Relaxed structures: Ga5AlP6

Biaxial strain was applied to Ga5AlP6 in the (001) plane. Positive strain is tensile. The atoms and the rest of the lattice relaxed, so that the only stress is the imposed one.

Ga5AlP6 (C222), relaxed in PBEsol+D3(BJ) (GPAW):
{"group": "C222", "cell": {"a": 5.439, "b": 16.316, "c": 5.439}, "sites": [["Al", "2c", 0, 0.5, 0.5], ["Ga", "2a", 0, 0, 0], ["Ga", "4g", 0, 0.3334, 0], ["Ga", "4h", 0, 0.1666, 0.5], ["P", "4k", 0.25, 0.25, 0.2501], ["P", "8l", 0.2491, 0.417, 0.7491]]}

Ga5AlP6 (C222), -2.4% biaxial strain in the (001) plane, relaxed in r2SCAN (our DFT code):
{"group": "C222", "cell": {"a": 5.326, "b": 15.976, "c": 5.569}, "sites": [["Al", "2c", 0, 0.5, 0.5], ["Ga", "2a", 0, 0, 0], ["Ga", "4g", 0, 0.333, 0], ["Ga", "4h", 0, 0.1666, 0.5], ["P", "4k", 0.25, 0.25, 0.2506], ["P", "8l", 0.2499, 0.4166, 0.7506]]}

Ga5AlP6 (C222), -2.4% biaxial strain in the (001) plane, relaxed in PBEsol (our DFT code):
{"group": "C222", "cell": {"a": 5.314, "b": 15.94, "c": 5.563}, "sites": [["Al", "2c", 0, 0.5, 0.5], ["Ga", "2a", 0, 0, 0], ["Ga", "4g", 0, 0.3329, 0], ["Ga", "4h", 0, 0.1666, 0.5], ["P", "4k", 0.25, 0.25, 0.2508], ["P", "8l", 0.2499, 0.0835, 0.7509]]}

Ga5AlP6 (C222), -2.4% biaxial strain in the (001) plane, relaxed in PBEsol+D3(BJ) (GPAW):
{"group": "C222", "cell": {"a": 5.309, "b": 15.924, "c": 5.569}, "sites": [["Al", "2c", 0, 0.5, 0.5], ["Ga", "2a", 0, 0, 0], ["Ga", "4g", 0, 0.3333, 0], ["Ga", "4h", 0, 0.1664, 0.5], ["P", "4k", 0.25, 0.25, 0.2503], ["P", "8l", 0.2488, 0.4171, 0.7495]]}

Ga5AlP6 (C222), -1.2% biaxial strain in the (001) plane, relaxed in r2SCAN (our DFT code):
{"group": "C222", "cell": {"a": 5.391, "b": 16.173, "c": 5.513}, "sites": [["Al", "2c", 0, 0.5, 0.5], ["Ga", "2a", 0, 0, 0], ["Ga", "4g", 0, 0.3331, 0], ["Ga", "4h", 0, 0.1667, 0.5], ["P", "4k", 0.25, 0.25, 0.2505], ["P", "8l", 0.25, 0.0834, 0.7504]]}

Ga5AlP6 (C222), -1.2% biaxial strain in the (001) plane, relaxed in PBEsol (our DFT code):
{"group": "C222", "cell": {"a": 5.379, "b": 16.136, "c": 5.504}, "sites": [["Al", "2c", 0, 0.5, 0.5], ["Ga", "2a", 0, 0, 0], ["Ga", "4g", 0, 0.333, 0], ["Ga", "4h", 0, 0.1667, 0.5], ["P", "4k", 0.25, 0.25, 0.2506], ["P", "8l", 0.2498, 0.0835, 0.7507]]}

Ga5AlP6 (C222), -1.2% biaxial strain in the (001) plane, relaxed in PBEsol+D3(BJ) (GPAW):
{"group": "C222", "cell": {"a": 5.374, "b": 16.12, "c": 5.504}, "sites": [["Al", "2c", 0, 0.5, 0.5], ["Ga", "2a", 0, 0, 0], ["Ga", "4g", 0, 0.3333, 0], ["Ga", "4h", 0, 0.1665, 0.5], ["P", "4k", 0.25, 0.25, 0.2502], ["P", "8l", 0.249, 0.417, 0.7493]]}

Ga5AlP6 (C222), +1.2% biaxial strain in the (001) plane, relaxed in r2SCAN (our DFT code):
{"group": "C222", "cell": {"a": 5.522, "b": 16.566, "c": 5.399}, "sites": [["Al", "2c", 0, 0.5, 0.5], ["Ga", "2a", 0, 0, 0], ["Ga", "4g", 0, 0.3332, 0], ["Ga", "4h", 0, 0.1668, 0.5], ["P", "4k", 0.25, 0.25, 0.2503], ["P", "8l", 0.2499, 0.0834, 0.75]]}

Ga5AlP6 (C222), +1.2% biaxial strain in the (001) plane, relaxed in PBEsol (our DFT code):
{"group": "C222", "cell": {"a": 5.51, "b": 16.528, "c": 5.384}, "sites": [["Al", "2c", 0, 0.5, 0.5], ["Ga", "2a", 0, 0, 0], ["Ga", "4g", 0, 0.3331, 0], ["Ga", "4h", 0, 0.1668, 0.5], ["P", "4k", 0.25, 0.25, 0.2504], ["P", "8l", 0.2496, 0.0835, 0.7502]]}

Ga5AlP6 (C222), +1.2% biaxial strain in the (001) plane, relaxed in PBEsol+D3(BJ) (GPAW):
{"group": "C222", "cell": {"a": 5.505, "b": 16.512, "c": 5.373}, "sites": [["Al", "2c", 0, 0.5, 0.5], ["Ga", "2a", 0, 0, 0], ["Ga", "4g", 0, 0.3334, 0], ["Ga", "4h", 0, 0.1667, 0.5], ["P", "4k", 0.25, 0.25, 0.25], ["P", "8l", 0.2493, 0.4169, 0.7489]]}

Ga5AlP6 (C222), +2.4% biaxial strain in the (001) plane, relaxed in r2SCAN (our DFT code):
{"group": "C222", "cell": {"a": 5.588, "b": 16.762, "c": 5.34}, "sites": [["Al", "2c", 0, 0.5, 0.5], ["Ga", "2a", 0, 0, 0], ["Ga", "4g", 0, 0.3332, 0], ["Ga", "4h", 0, 0.1668, 0.5], ["P", "4k", 0.25, 0.25, 0.2502], ["P", "8l", 0.2498, 0.0834, 0.7497]]}

Ga5AlP6 (C222), +2.4% biaxial strain in the (001) plane, relaxed in PBEsol (our DFT code):
{"group": "C222", "cell": {"a": 5.575, "b": 16.724, "c": 5.322}, "sites": [["Al", "2c", 0, 0.5, 0.5], ["Ga", "2a", 0, 0, 0], ["Ga", "4g", 0, 0.3332, 0], ["Ga", "4h", 0, 0.1669, 0.5], ["P", "4k", 0.25, 0.25, 0.2503], ["P", "8l", 0.2495, 0.0835, 0.75]]}

Ga5AlP6 (C222), +2.4% biaxial strain in the (001) plane, relaxed in PBEsol+D3(BJ) (GPAW):
{"group": "C222", "cell": {"a": 5.57, "b": 16.708, "c": 5.304}, "sites": [["Al", "2c", 0, 0.5, 0.5], ["Ga", "2a", 0, 0, 0], ["Ga", "4g", 0, 0.3334, 0], ["Ga", "4h", 0, 0.1668, 0.5], ["P", "4k", 0.25, 0.25, 0.2499], ["P", "8l", 0.2494, 0.4169, 0.7487]]}

Ga5AlP6 (C222), +2.4% biaxial strain in the (001) plane, other dimensions held, relaxed in r2SCAN (our DFT code):
{"group": "C222", "cell": {"a": 5.588, "b": 16.762, "c": 5.457}, "sites": [["Al", "2c", 0, 0.5, 0.5], ["Ga", "2a", 0, 0, 0], ["Ga", "4g", 0, 0.3332, 0], ["Ga", "4h", 0, 0.1668, 0.5], ["P", "4k", 0.25, 0.25, 0.2503], ["P", "8l", 0.2499, 0.0834, 0.7498]]}

Ga5AlP6 (C222), +2.4% biaxial strain in the (001) plane, other dimensions held, relaxed in PBEsol (our DFT code):
{"group": "C222", "cell": {"a": 5.575, "b": 16.724, "c": 5.445}, "sites": [["Al", "2c", 0, 0.5, 0.5], ["Ga", "2a", 0, 0, 0], ["Ga", "4g", 0, 0.3331, 0], ["Ga", "4h", 0, 0.1668, 0.5], ["P", "4k", 0.25, 0.25, 0.2504], ["P", "8l", 0.2497, 0.0835, 0.7501]]}

Ga5AlP6 (C222), +2.4% biaxial strain in the (001) plane, other dimensions held, relaxed in PBEsol+D3(BJ) (GPAW):
{"group": "C222", "cell": {"a": 5.57, "b": 16.708, "c": 5.439}, "sites": [["Al", "2c", 0, 0.5, 0.5], ["Ga", "2a", 0, 0, 0], ["Ga", "4g", 0, 0.3334, 0], ["Ga", "4h", 0, 0.1667, 0.5], ["P", "4k", 0.25, 0.25, 0.25], ["P", "8l", 0.2493, 0.4169, 0.749]]}
